Relaxed structures: TaV3Te8

Sheets with different numbers of (0001) layers were taken from layered TaV3Te8, stacked as in the bulk. Each sheet stands free in vacuum, and its atoms and in-plane lattice relaxed.

TaV3Te8 (R-3m), spin-polarized, relaxed in rev-vdW-DF2 (VASP):
{"group": "R-3m", "cell": {"a": 7.231, "c": 20.723}, "sites": [["Ta", "3a", 0, 0, 0], ["Te", "6c", 0, 0, 0.2503], ["Te", "18h", 0.0075, 0.5037, 0.2479], ["V", "9e", 0, 0.5, 0]]}

A sheet of TaV3Te8 (R-3m), 1 layer, spin-polarized, relaxed in r2SCAN+D3(BJ) (VASP):
12
Lattice="7.3938 0 0 -3.6969 6.4032 0 0 0 16.5399" pbc="T T F"
Te 0 2.167 6.537
Te -1.821 5.32 6.537
Te 1.821 5.32 6.537
Te 3.697 2.134 6.579
Ta 0 0 8.27
V 3.697 0 8.27
V -1.848 3.202 8.27
V 1.848 3.202 8.27
Te 1.876 1.083 10.003
Te 5.517 1.083 10.003
Te 3.697 4.237 10.003
Te 0 4.269 9.961

A sheet of TaV3Te8 (R-3m), 1 layer, spin-polarized, relaxed in rev-vdW-DF2 (VASP):
12
Lattice="7.2279 0 0 -3.614 6.2596 0 0 0 16.5399" pbc="T T F"
Te 0 2.136 6.5
Te -1.764 5.192 6.5
Te 1.764 5.192 6.5
Te 3.614 2.087 6.556
Ta 0 0 8.27
V 3.614 0 8.27
V -1.807 3.13 8.27
V 1.807 3.13 8.27
Te 1.85 1.068 10.04
Te 5.378 1.068 10.04
Te 3.614 4.124 10.04
Te 0 4.173 9.984

A sheet of TaV3Te8 (R-3m), 2 layers, spin-polarized, relaxed in r2SCAN+D3(BJ) (VASP):
24
Lattice="7.3782 0 0 -3.6891 6.3897 0 0 0 23.4483" pbc="T T F"
Te 3.689 2.13 6.402
Te 0 2.197 6.613
Te -1.786 5.291 6.613
Te 1.786 5.291 6.613
Ta 0 0 8.239
V 3.689 0.213 8.282
V 2.029 3.088 8.282
V 5.349 3.088 8.282
Te 0 4.26 9.753
Te 1.856 1.072 10.057
Te 5.522 1.072 10.057
Te 3.689 4.247 10.057
Te 3.689 0.013 13.392
Te 1.856 3.188 13.392
Te 5.522 3.188 13.392
Te 0 0 13.695
V 2.029 1.171 15.167
V 5.349 1.171 15.167
V 3.689 4.047 15.167
Ta 0 4.26 15.209
Te 0 2.063 16.836
Te -1.903 5.358 16.836
Te 1.903 5.358 16.836
Te 3.689 2.13 17.046

A sheet of TaV3Te8 (R-3m), 2 layers, spin-polarized, relaxed in rev-vdW-DF2 (VASP):
24
Lattice="7.2644 0 0 -3.6322 6.2911 0 0 0 23.4483" pbc="T T F"
Te 3.632 2.097 6.378
Te 0 2.179 6.586
Te -1.745 5.202 6.586
Te 1.745 5.202 6.586
Ta 0 0 8.271
V 3.632 0.227 8.28
V 2.012 3.032 8.28
V 5.252 3.032 8.28
Te 0 4.194 9.773
Te 1.84 1.062 10.09
Te 5.424 1.062 10.09
Te 3.632 4.167 10.09
Te 3.632 0.027 13.358
Te 1.84 3.132 13.358
Te 5.424 3.132 13.358
Te 0 0 13.675
V 2.012 1.162 15.169
V 5.252 1.162 15.169
V 3.632 3.967 15.169
Ta 0 4.194 15.178
Te 0 2.015 16.863
Te -1.887 5.283 16.863
Te 1.887 5.283 16.863
Te 3.632 2.097 17.071
